Relaxed structures: K4AuCl3

In K4AuCl3, one Cl atom in 12 was replaced by S, Se or Te. All runs used one cell of 32 atoms, in which the atoms and the lattice relaxed.

K4AuCl3 (Pm-3m), relaxed in r2SCAN (our DFT code):
{"group": "Pm-3m", "cell": {"a": 6.395}, "sites": [["Au", "1b", 0.5, 0.5, 0.5], ["Cl", "3d", 0, 0, 0.5], ["K", "1a", 0, 0, 0], ["K", "3c", 0, 0.5, 0.5]]}

K4AuCl3 (Pm-3m), relaxed in HISS (our DFT code):
{"group": "Pm-3m", "cell": {"a": 6.445}, "sites": [["Au", "1b", 0.5, 0.5, 0.5], ["Cl", "3d", 0, 0, 0.5], ["K", "1a", 0, 0, 0], ["K", "3c", 0, 0.5, 0.5]]}

S substituting for Cl in K4AuCl3 (Pm-3m), 1 in 12, spin-polarized, relaxed in r2SCAN (our DFT code):
{"group": "I4/mmm", "cell": {"a": 12.803, "c": 12.823}, "sites": [["Au", "8h", 0.2492, 0.2492, 0.5], ["Cl", "2a", 0, 0, 0], ["Cl", "4c", 0, 0.5, 0], ["Cl", "16n", 0, 0.2514, 0.2487], ["K", "4d", 0, 0.5, 0.25], ["K", "4e", 0, 0, 0.2483], ["K", "8f", 0.25, 0.25, 0.25], ["K", "8i", 0, 0.2498, 0], ["K", "8j", 0, 0.2536, 0.5], ["S", "2b", 0, 0, 0.5]]}

S substituting for Cl in K4AuCl3 (Pm-3m), 1 in 12, spin-polarized, relaxed in PBEsol (our DFT code):
{"group": "I4/mmm", "cell": {"a": 12.703, "c": 12.724}, "sites": [["Au", "8h", 0.2488, 0.2488, 0.5], ["Cl", "2a", 0, 0, 0], ["Cl", "4c", 0, 0.5, 0], ["Cl", "16n", 0, 0.2513, 0.2488], ["K", "4d", 0, 0.5, 0.25], ["K", "4e", 0, 0, 0.2489], ["K", "8f", 0.25, 0.25, 0.25], ["K", "8i", 0, 0.2498, 0], ["K", "8j", 0, 0.2536, 0.5], ["S", "2b", 0, 0, 0.5]]}

Se substituting for Cl in K4AuCl3 (Pm-3m), 1 in 12, spin-polarized, relaxed in r2SCAN (our DFT code):
{"group": "I4/mmm", "cell": {"a": 12.834, "c": 12.869}, "sites": [["Au", "8h", 0.249, 0.249, 0.5], ["Cl", "2a", 0, 0, 0], ["Cl", "4c", 0, 0.5, 0], ["Cl", "16n", 0, 0.2519, 0.2479], ["K", "4d", 0, 0.5, 0.25], ["K", "4e", 0, 0, 0.2442], ["K", "8f", 0.25, 0.25, 0.25], ["K", "8i", 0, 0.2497, 0], ["K", "8j", 0, 0.2582, 0.5], ["Se", "2b", 0, 0, 0.5]]}

Se substituting for Cl in K4AuCl3 (Pm-3m), 1 in 12, spin-polarized, relaxed in PBEsol (our DFT code):
{"group": "I4/mmm", "cell": {"a": 12.729, "c": 12.761}, "sites": [["Au", "8h", 0.2487, 0.2487, 0.5], ["Cl", "2a", 0, 0, 0], ["Cl", "4c", 0, 0.5, 0], ["Cl", "16n", 0, 0.252, 0.2479], ["K", "4d", 0, 0.5, 0.25], ["K", "4e", 0, 0, 0.2445], ["K", "8f", 0.25, 0.25, 0.25], ["K", "8i", 0, 0.2498, 0], ["K", "8j", 0, 0.2581, 0.5], ["Se", "2b", 0, 0, 0.5]]}

Se substituting for Cl in K4AuCl3 (Pm-3m), 1 in 12, spin-polarized, relaxed in HSE06 (VASP):
{"group": "I4/mmm", "cell": {"a": 13.01, "c": 13.014}, "sites": [["Au", "8h", 0.2492, 0.2492, 0.5], ["Cl", "2a", 0, 0, 0], ["Cl", "4c", 0, 0.5, 0], ["Cl", "16n", 0, 0.2521, 0.2482], ["K", "4d", 0, 0.5, 0.25], ["K", "4e", 0, 0, 0.2439], ["K", "8f", 0.25, 0.25, 0.25], ["K", "8i", 0, 0.2497, 0], ["K", "8j", 0, 0.2591, 0.5], ["Se", "2b", 0, 0, 0.5]]}

Te substituting for Cl in K4AuCl3 (Pm-3m), 1 in 12, spin-polarized, relaxed in r2SCAN (our DFT code):
{"group": "I4/mmm", "cell": {"a": 12.899, "c": 12.939}, "sites": [["Au", "8h", 0.2486, 0.2486, 0.5], ["Cl", "2a", 0, 0, 0], ["Cl", "4c", 0, 0.5, 0], ["Cl", "16n", 0, 0.2531, 0.2466], ["K", "4d", 0, 0.5, 0.25], ["K", "4e", 0, 0, 0.2368], ["K", "8f", 0.25, 0.25, 0.25], ["K", "8i", 0, 0.25, 0], ["K", "8j", 0, 0.265, 0.5], ["Te", "2b", 0, 0, 0.5]]}

Te substituting for Cl in K4AuCl3 (Pm-3m), 1 in 12, spin-polarized, relaxed in PBEsol (our DFT code):
{"group": "I4/mmm", "cell": {"a": 12.787, "c": 12.84}, "sites": [["Au", "8h", 0.248, 0.248, 0.5], ["Cl", "2a", 0, 0, 0], ["Cl", "4c", 0, 0.5, 0], ["Cl", "16n", 0, 0.2532, 0.2462], ["K", "4d", 0, 0.5, 0.25], ["K", "4e", 0, 0, 0.2373], ["K", "8f", 0.25, 0.25, 0.25], ["K", "8i", 0, 0.2499, 0], ["K", "8j", 0, 0.2651, 0.5], ["Te", "2b", 0, 0, 0.5]]}

Te substituting for Cl in K4AuCl3 (Pm-3m), 1 in 12, spin-polarized, relaxed in HSE06 (VASP):
{"group": "I4/mmm", "cell": {"a": 13.068, "c": 13.1}, "sites": [["Au", "8h", 0.2488, 0.2488, 0.5], ["Cl", "2a", 0, 0, 0], ["Cl", "4c", 0, 0.5, 0], ["Cl", "16n", 0, 0.2534, 0.2463], ["K", "4d", 0, 0.5, 0.25], ["K", "4e", 0, 0, 0.237], ["K", "8f", 0.25, 0.25, 0.25], ["K", "8i", 0, 0.2497, 0], ["K", "8j", 0, 0.2658, 0.5], ["Te", "2b", 0, 0, 0.5]]}
